Relaxed structures: Na2BeGeAs2

In Na2BeGeAs2, every As atom was replaced by P or Sb. Each began in the structure of Na2BeGeAs2, and the atoms and the lattice relaxed within its symmetry.

Na2BeGeAs2 (P3m1), relaxed in PBEsol (GPAW):
{"group": "P3m1", "cell": {"a": 3.785, "c": 10.254}, "sites": [["As", "1b", "1/3", "2/3", 0.7908], ["As", "1c", "2/3", "1/3", 0.2188], ["Be", "1b", "1/3", "2/3", 0.2171], ["Ge", "1c", "2/3", "1/3", 0.6693], ["Na", "1a", 0, 0, 0.4386], ["Na", "1a", 0, 0, 0.9998]]}

Na2BeGeAs2 (P3m1), relaxed in LDA (VASP):
{"group": "P3m1", "cell": {"a": 3.748, "c": 10.03}, "sites": [["As", "1b", "1/3", "2/3", 0.7924], ["As", "1c", "2/3", "1/3", 0.2187], ["Be", "1b", "1/3", "2/3", 0.2168], ["Ge", "1c", "2/3", "1/3", 0.668], ["Na", "1a", 0, 0, 0.0003], ["Na", "1a", 0, 0, 0.4381]]}

Na2BeGeAs2 (P3m1), relaxed in SCAN (GPAW):
{"group": "P3m1", "cell": {"a": 3.787, "c": 10.254}, "sites": [["As", "1b", "1/3", "2/3", 0.7899], ["As", "1c", "2/3", "1/3", 0.2185], ["Be", "1b", "1/3", "2/3", 0.2175], ["Ge", "1c", "2/3", "1/3", 0.6697], ["Na", "1a", 0, 0, 0.4391], ["Na", "1a", 0, 0, 0.9996]]}

Na2BeGeAs2 (P3m1), relaxed in HSE06 (VASP):
{"group": "P3m1", "cell": {"a": 3.786, "c": 10.388}, "sites": [["As", "1b", "1/3", "2/3", 0.7899], ["As", "1c", "2/3", "1/3", 0.2184], ["Be", "1b", "1/3", "2/3", 0.217], ["Ge", "1c", "2/3", "1/3", 0.6717], ["Na", "1a", 0, 0, 0.4378], ["Na", "1a", 0, 0, 0.9996]]}

Na2BeGeP2 (P3m1), relaxed in PBEsol (GPAW):
{"group": "P3m1", "cell": {"a": 3.646, "c": 10.126}, "sites": [["Be", "1b", "1/3", "2/3", 0.2158], ["Ge", "1c", "2/3", "1/3", 0.6759], ["Na", "1a", 0, 0, 0.4344], ["Na", "1a", 0, 0, 0.9985], ["P", "1b", "1/3", "2/3", 0.7923], ["P", "1c", "2/3", "1/3", 0.2175]]}

Na2BeGeP2 (P3m1), relaxed in LDA (VASP):
{"group": "P3m1", "cell": {"a": 3.613, "c": 9.919}, "sites": [["Be", "1b", "1/3", "2/3", 0.2156], ["Ge", "1c", "2/3", "1/3", 0.6744], ["Na", "1a", 0, 0, 0.4343], ["Na", "1a", 0, 0, 0.9992], ["P", "1b", "1/3", "2/3", 0.7934], ["P", "1c", "2/3", "1/3", 0.2174]]}

Na2BeGeP2 (P3m1), relaxed in SCAN (GPAW):
{"group": "P3m1", "cell": {"a": 3.653, "c": 10.117}, "sites": [["Be", "1b", "1/3", "2/3", 0.216], ["Ge", "1c", "2/3", "1/3", 0.6762], ["Na", "1a", 0, 0, 0.435], ["Na", "1a", 0, 0, 0.9984], ["P", "1b", "1/3", "2/3", 0.7915], ["P", "1c", "2/3", "1/3", 0.2174]]}

Na2BeGeP2 (P3m1), relaxed in HSE06 (VASP):
{"group": "P3m1", "cell": {"a": 3.644, "c": 10.215}, "sites": [["Be", "1b", "1/3", "2/3", 0.2158], ["Ge", "1c", "2/3", "1/3", 0.6775], ["Na", "1a", 0, 0, 0.4344], ["Na", "1a", 0, 0, 0.9986], ["P", "1b", "1/3", "2/3", 0.7908], ["P", "1c", "2/3", "1/3", 0.2173]]}

Na2BeGeSb2 (P3m1), relaxed in PBEsol (GPAW):
{"group": "P3m1", "cell": {"a": 4.078, "c": 10.533}, "sites": [["Be", "1b", "1/3", "2/3", 0.221], ["Ge", "1c", "2/3", "1/3", 0.6549], ["Na", "1a", 0, 0, 0.0037], ["Na", "1a", 0, 0, 0.4486], ["Sb", "1b", "1/3", "2/3", 0.7827], ["Sb", "1c", "2/3", "1/3", 0.2234]]}

Na2BeGeSb2 (P3m1), relaxed in LDA (VASP):
{"group": "P3m1", "cell": {"a": 4.051, "c": 10.306}, "sites": [["Be", "1b", "1/3", "2/3", 0.2208], ["Ge", "1c", "2/3", "1/3", 0.6531], ["Na", "1a", 0, 0, 0.0043], ["Na", "1a", 0, 0, 0.4485], ["Sb", "1b", "1/3", "2/3", 0.7843], ["Sb", "1c", "2/3", "1/3", 0.2235]]}

Na2BeGeSb2 (P3m1), relaxed in SCAN (GPAW):
{"group": "P3m1", "cell": {"a": 4.085, "c": 10.587}, "sites": [["Be", "1b", "1/3", "2/3", 0.2219], ["Ge", "1c", "2/3", "1/3", 0.6556], ["Na", "1a", 0, 0, 0.0034], ["Na", "1a", 0, 0, 0.4493], ["Sb", "1b", "1/3", "2/3", 0.7817], ["Sb", "1c", "2/3", "1/3", 0.2227]]}

Na2BeGeSb2 (P3m1), relaxed in HSE06 (VASP):
{"group": "P3m1", "cell": {"a": 4.088, "c": 10.712}, "sites": [["Be", "1b", "1/3", "2/3", 0.2209], ["Ge", "1c", "2/3", "1/3", 0.6572], ["Na", "1a", 0, 0, 0.0038], ["Na", "1a", 0, 0, 0.4481], ["Sb", "1b", "1/3", "2/3", 0.7818], ["Sb", "1c", "2/3", "1/3", 0.2226]]}

Na2BeGeP2 (P3m1), held on the lattice of Na2BeGeAs2, relaxed in r2SCAN (VASP):
{"group": "P3m1", "cell": {"a": 3.79, "c": 10.239}, "sites": [["Be", "1b", "1/3", "2/3", 0.2155], ["Ge", "1c", "2/3", "1/3", 0.6801], ["Na", "1a", 0, 0, 0.4334], ["Na", "1a", 0, 0, 0.9961], ["P", "1b", "1/3", "2/3", 0.7919], ["P", "1c", "2/3", "1/3", 0.2174]]}

Na2BeGeP2 (P3m1), held on the lattice of Na2BeGeAs2, relaxed in PBEsol (GPAW):
{"group": "P3m1", "cell": {"a": 3.785, "c": 10.254}, "sites": [["Be", "1b", "1/3", "2/3", 0.2153], ["Ge", "1c", "2/3", "1/3", 0.6796], ["Na", "1a", 0, 0, 0.4331], ["Na", "1a", 0, 0, 0.9965], ["P", "1b", "1/3", "2/3", 0.7924], ["P", "1c", "2/3", "1/3", 0.2175]]}

Na2BeGeP2 (P3m1), held on the lattice of Na2BeGeAs2, relaxed in LDA (VASP):
{"group": "P3m1", "cell": {"a": 3.748, "c": 10.03}, "sites": [["Be", "1b", "1/3", "2/3", 0.215], ["Ge", "1c", "2/3", "1/3", 0.6781], ["Na", "1a", 0, 0, 0.4331], ["Na", "1a", 0, 0, 0.9975], ["P", "1b", "1/3", "2/3", 0.7935], ["P", "1c", "2/3", "1/3", 0.2172]]}

Na2BeGeP2 (P3m1), held on the lattice of Na2BeGeAs2, relaxed in SCAN (GPAW):
{"group": "P3m1", "cell": {"a": 3.786, "c": 10.255}, "sites": [["Be", "1b", "1/3", "2/3", 0.2159], ["Ge", "1c", "2/3", "1/3", 0.6792], ["Na", "1a", 0, 0, 0.4337], ["Na", "1a", 0, 0, 0.9964], ["P", "1b", "1/3", "2/3", 0.7915], ["P", "1c", "2/3", "1/3", 0.2177]]}

Na2BeGeP2 (P3m1), held on the lattice of Na2BeGeAs2, relaxed in HSE06 (VASP):
{"group": "P3m1", "cell": {"a": 3.786, "c": 10.39}, "sites": [["Be", "1b", "1/3", "2/3", 0.2154], ["Ge", "1c", "2/3", "1/3", 0.6814], ["Na", "1a", 0, 0, 0.4328], ["Na", "1a", 0, 0, 0.9965], ["P", "1b", "1/3", "2/3", 0.791], ["P", "1c", "2/3", "1/3", 0.2173]]}
